Trigonal ErAlSi2 from first principles

This crystal was derived from YAlSi2 (P-3m1) by replacing Y by Er.

The geometry is from PBEsol (our DFT code, 420 eV cutoff) under symmetry constraints. Values from the hybrid HSE06 (our DFT code) follow a separate relaxation.

Computing times, on virtual CPUs of a shared AMD EPYC server
Method | k-points | One run
PBEsol (our DFT code) | 11×11×4 | 2.3 min on 1 CPU
r2SCAN+SOC (VASP) | 11×11×4 | not given
r2SCAN (our DFT code) | 11×11×4 | 2.2 min on 1 CPU
HSE06 (our DFT code) | 9×9×3 | 2.9 min on 12 CPUs
HISS (our DFT code) | 9×9×3 | 3 min on 16 CPUs
One run is the wall time to compute the 8-atom cell from scratch, at fixed geometry with those k-points, plus any analysis of its bands, orbitals and charges, which differs between methods.

PBEsol: Without U the 4f levels lie too near the Fermi level. HSE06: An open 4f shell can settle in one of several states, which need not be the lowest. HSE06 tends to make a metal's bands too wide and its moments too large, so a GGA is often nearer to measurement. The density of states is a broadened average over interpolated bands, and can be 20% or more from the value at the Fermi level itself. Bulk ErAlSi2 was computed with parallel spins. At its relaxed geometry under PBEsol, the lower of two antiparallel starts ends within 15 meV per magnetic atom, so the true order is left open.

The crystal is trigonal (P-3m1). Its primitive cell in extended XYZ format, in Å:
8
Lattice="4.0714 0 0 -2.0357 3.5259 0 0 0 10.581" pbc="T T T"
Al 0 2.351 4.369
Al 2.036 1.175 6.212
Si 0 2.351 0.176
Si 2.036 1.175 10.405
Si 0 2.351 6.939
Si 2.036 1.175 3.642
Er 0 0 1.925
Er 0 0 8.656

Property | PBEsol | HSE06
Formation energy (eV/atom) | −0.504 | n/a
Spin moment per atom (μB) | 0.61 | 0.75
Volume per atom (Å³) | 18.99 | 19.22
Density of states at E_F (states/eV per atom) | 1.83 | 0.27

It has no band gap in PBEsol, and the states at the Fermi level are mainly Er f. It has none in HSE06 or HISS either. All-electron LDA (VWN) in the program FLEUR disagrees on the density of states at E_F, giving 4.26 states/eV per atom. OFR2 in the program VASP has no result, as it failed a test of convergence.

At 0 K, the machine-learned potential PET-OMat-S finds no imaginary vibration in a supercell of 32 atoms.